Relaxed structures: Y3GaS6

In Y3GaS6, a fraction x of the S atoms was replaced by Se. Every composition used one cell of 20 atoms with 12 of these sites, and the atoms and the lattice relaxed.

Y3GaS6 (Cmc21), relaxed in HSE06 (VASP):
{"group": "Cmc2_1", "cell": {"a": 10.659, "b": 13.267, "c": 6.437}, "sites": [["Ga", "4a", 0, 0.2998, 0.3745], ["S", "4a", 0, 0.2836, 0.7247], ["S", "4a", 0, 0.4593, 0.2297], ["S", "8b", 0.1624, 0.0291, 0.7069], ["S", "8b", 0.1649, 0.2332, 0.1962], ["Y", "4a", 0, 0.0986, 0.9991], ["Y", "8b", 0.1852, 0.4001, 0.9128]]}

Y3GaS6 (Cmc21), relaxed in PBEsol (GPAW):
{"group": "Cmc2_1", "cell": {"a": 10.566, "b": 13.097, "c": 6.389}, "sites": [["Ga", "4a", 0, 0.2988, 0.3757], ["S", "4a", 0, 0.2808, 0.731], ["S", "4a", 0, 0.4617, 0.2269], ["S", "8b", 0.1624, 0.0317, 0.7084], ["S", "8b", 0.1681, 0.233, 0.1923], ["Y", "4a", 0, 0.0978, 0.0036], ["Y", "8b", 0.1843, 0.4014, 0.9106]]}

Y6Ga2SeS11 (Cm), relaxed in PBEsol (GPAW):
{"group": "Cm", "cell": {"a": 13.136, "b": 10.59, "c": 6.427, "beta": 90.23}, "sites": [["Ga", "2a", 0.2003, 0.5, 0.1399], ["Ga", "2a", 0.2988, 0, 0.6235], ["S", "2a", 0.0364, 0.5, 0.2768], ["S", "2a", 0.2813, 0, 0.2687], ["S", "2a", 0.461, 0, 0.774], ["S", "4b", 0.0322, 0.1627, 0.2859], ["S", "4b", 0.2324, 0.1675, 0.8055], ["S", "4b", 0.2683, 0.3307, 0.3149], ["S", "4b", 0.4683, 0.3379, 0.7897], ["Se", "2a", 0.2229, 0.5, 0.7729], ["Y", "2a", 0.0985, 0, 0.9935], ["Y", "2a", 0.4061, 0.5, 0.4917], ["Y", "4b", 0.0963, 0.3134, 0.5869], ["Y", "4b", 0.4, 0.1847, 0.0868]]}

Y6Ga2SeS11 (Cm), relaxed in r2SCAN (VASP):
{"group": "Cm", "cell": {"a": 13.326, "b": 10.718, "c": 6.488, "beta": 90.18}, "sites": [["Ga", "2a", 0.1997, 0.5, 0.1413], ["Ga", "2a", 0.2998, 0, 0.6252], ["S", "2a", 0.0395, 0.5, 0.2741], ["S", "2a", 0.2839, 0, 0.2762], ["S", "2a", 0.4583, 0, 0.7714], ["S", "4b", 0.0302, 0.1626, 0.2878], ["S", "4b", 0.2325, 0.164, 0.8014], ["S", "4b", 0.2679, 0.3339, 0.3093], ["S", "4b", 0.4701, 0.3376, 0.791], ["Se", "2a", 0.2203, 0.5, 0.7788], ["Y", "2a", 0.0989, 0, 0.9975], ["Y", "2a", 0.4047, 0.5, 0.4963], ["Y", "4b", 0.0978, 0.3125, 0.5852], ["Y", "4b", 0.399, 0.1853, 0.0852]]}

Y3GaSe4S2 (P1), relaxed in PBEsol (GPAW):
20
Lattice="5.4074 -6.7249 -0.047 5.4595 6.7668 0.0411 -0.0037 0.0428 6.5809" pbc="T T T"
Y 7.428 1.287 0.544
Y 3.445 1.313 0.636
Ga 5.417 -2.637 0.845
S 5.421 -0.487 1.803
Se 5.453 3.005 1.761
Se 9.085 -0.484 1.904
S 1.729 -0.379 1.872
Se 3.524 -3.589 1.998
Se 7.272 -3.57 2.077
Y 5.369 -5.448 3.196
Y 3.431 -1.239 3.753
Y 7.47 -1.292 3.967
Ga 5.405 2.827 4.155
Se 5.405 -2.919 5.041
Se 5.418 0.56 5.088
Se 1.799 0.542 5.168
S 9.108 0.471 5.199
Se 7.325 3.681 5.333
S 3.661 3.688 5.398
Y 5.467 5.518 6.544

Y6Ga2Se9S3 (P1), relaxed in PBEsol (GPAW):
20
Lattice="5.4723 -6.7947 -0.0118 5.428 6.7591 0.0129 0.0007 0.012 6.5932" pbc="T T T"
Y 3.437 1.257 0.528
Y 7.441 1.235 0.674
Ga 5.46 -2.708 0.853
Se 5.425 2.96 1.742
S 5.46 -0.552 1.814
Se 1.783 -0.514 1.899
S 9.165 -0.436 1.909
Se 7.351 -3.656 2.019
Se 3.612 -3.641 2.097
Y 5.51 -5.516 3.249
Y 7.459 -1.312 3.783
Y 3.455 -1.298 3.927
Ga 5.442 2.767 4.133
Se 5.475 -2.98 5.056
Se 5.46 0.503 5.102
S 1.758 0.407 5.2
Se 9.091 0.484 5.194
Se 3.542 3.637 5.336
Se 7.296 3.624 5.417
Y 5.39 5.503 6.544

Y6Ga2Se9S3 (P1), relaxed in r2SCAN (VASP):
20
Lattice="5.5512 -6.9085 -0.0039 5.4861 6.8561 0.0061 0.0013 0.0048 6.6682" pbc="T T T"
Y 3.458 1.305 0.511
Y 7.544 1.259 0.669
Ga 5.543 -2.737 0.874
S 5.551 -0.608 1.819
Se 5.491 2.954 1.807
Se 1.814 -0.48 1.934
S 9.276 -0.433 1.942
Se 7.412 -3.724 2.02
Se 3.702 -3.701 2.088
Y 5.581 -5.597 3.323
Y 7.563 -1.368 3.816
Y 3.491 -1.349 3.963
Ga 5.498 2.771 4.186
Se 5.511 0.521 5.143
Se 5.547 -3.003 5.163
S 1.776 0.38 5.267
Se 9.21 0.43 5.271
Se 3.617 3.684 5.361
Se 7.344 3.661 5.438
Y 5.457 5.558 6.647

Y3GaSe6 (Cmc21), relaxed in PBEsol (GPAW):
{"group": "Cmc2_1", "cell": {"a": 11.056, "b": 13.676, "c": 6.656}, "sites": [["Ga", "4a", 0, 0.2968, 0.3742], ["Se", "4a", 0, 0.2794, 0.7343], ["Se", "4a", 0, 0.4616, 0.2236], ["Se", "8b", 0.163, 0.0363, 0.7122], ["Se", "8b", 0.1702, 0.232, 0.1877], ["Y", "4a", 0, 0.0956, 0.0126], ["Y", "8b", 0.183, 0.4028, 0.9076]]}

Y3GaSe6 (Cmc21), relaxed in r2SCAN (VASP):
{"group": "Cmc2_1", "cell": {"a": 11.19, "b": 13.888, "c": 6.734}, "sites": [["Ga", "4a", 0, 0.2982, 0.3727], ["Se", "4a", 0, 0.2822, 0.7272], ["Se", "4a", 0, 0.4596, 0.2265], ["Se", "8b", 0.1631, 0.0337, 0.7104], ["Se", "8b", 0.1669, 0.2319, 0.1925], ["Y", "4a", 0, 0.0966, 0.0075], ["Y", "8b", 0.1838, 0.4014, 0.9099]]}
